Magnetic moments of PbCoTaO5 (C2/c)

The starting structure is that of CaAlTaO5 (C2/c), with Al replaced by Co, and Ca replaced by Pb.

VASP relaxed the atoms and the lattice in PBE+U, with PBE PAW potentials (O, Co, Ta_pv, Pb_d), a 520 eV cutoff, Gaussian smearing of 0.05 eV, U = 3.32 eV on Co d and 4×4×3 k-points along the computed cell's own vectors. r2SCAN was run once at that geometry, with no U, from the same starting spins. The spins are collinear and spin–orbit coupling is left out, so no moment has an orbital part. An atom's moment is the part within a sphere round it, so the atoms' moments needn't add up to the cell's. In a test, such moments on V to Ni lay typically 0.2 to 0.4 μB from measured ordered moments. In a test, a search of spin orders like the one below ended with antiparallel spins for three in four known antiferromagnets, and with parallel ones for seven in eight ferromagnets.

Computing times, on virtual CPUs of a shared Intel Xeon server
Method | k-points | Work | Runs | Total CPU time
PBE+U (VASP) | 4×4×3 | 1 cell of 16 atoms, relaxed | 14 | 6.3 h
r2SCAN (VASP) | 4×4×3 | 1 cell of 16 atoms, fixed geometry | 1 | 34 min
A total includes any relaxation, mostly from another method's geometry, and further runs for band edges, spin states, other properties or references, whose cells and meshes can differ.

The PBE+U formation energy is against the pure elements, each relaxed by the same method but with no U on Co. It includes the fitted corrections of Wang et al. (2021) that the Materials Project uses: −0.687 eV for each O and −1.638 eV for each Co. In a test on known compounds, such values lay typically 0.05 eV per atom from measured enthalpies, and over 0.18 in one case of ten. It doesn't show whether the crystal is stable against other compounds.

The crystal is monoclinic (C2/c). Its 16-atom cell in POSCAR format:
PbCoTaO5
1.0
3.4617 -4.7372 0.0242
3.4617 4.7372 0.0242
-3.0794 0 6.9391
O Co Ta Pb
10 2 2 2
Direct
0.0597 0.9403 0.25
0.9403 0.0597 0.75
0.115 0.7178 0.9028
0.2822 0.885 0.5972
0.885 0.2822 0.0972
0.7178 0.115 0.4028
0.3578 0.2515 0.0898
0.7485 0.6422 0.4102
0.6422 0.7485 0.9102
0.2515 0.3578 0.5898
0.6805 0.3195 0.25
0.3195 0.6805 0.75
0 0 0.5
0 0 0
0.3274 0.6726 0.25
0.6726 0.3274 0.75

Spin moments in μB, in the same order of atoms:
PBE+U: −0.01 0.01 −0.13 −0.13 0.13 0.13 0.17 0.17 −0.17 −0.17 3.01 −3.01 0.00 0.00 0.00 0.00
r2SCAN: −0.01 0.01 −0.15 −0.15 0.15 0.15 0.19 0.19 −0.19 −0.19 2.95 −2.95 0.00 0.00 0.00 0.00

Net spin moment of the 16-atom cell: PBE+U gives 0.00 μB, r2SCAN gives 0.00 μB
Formation energy: PBE+U gives −2.251 eV/atom
Volume: PBE+U gives 14.27 Å³ per atom

In PBE+U the state given has antiparallel spins that cancel, and a gap at the computed k-points. Its spins started with sizes of 4 μB on Co. The crystal was first relaxed from a start with parallel spins, and one other pattern of signs was then tried at that geometry. That lay 22 meV per atom of Co below the first state, so it was relaxed in its turn and is the one given. The first had parallel spins, with a net moment of 8.00 μB for this cell. An order that wasn't tried may lie lower. The relaxation kept the symmetry of the atoms and their starting spins. Any distortions of under 0.02 Å were then averaged out.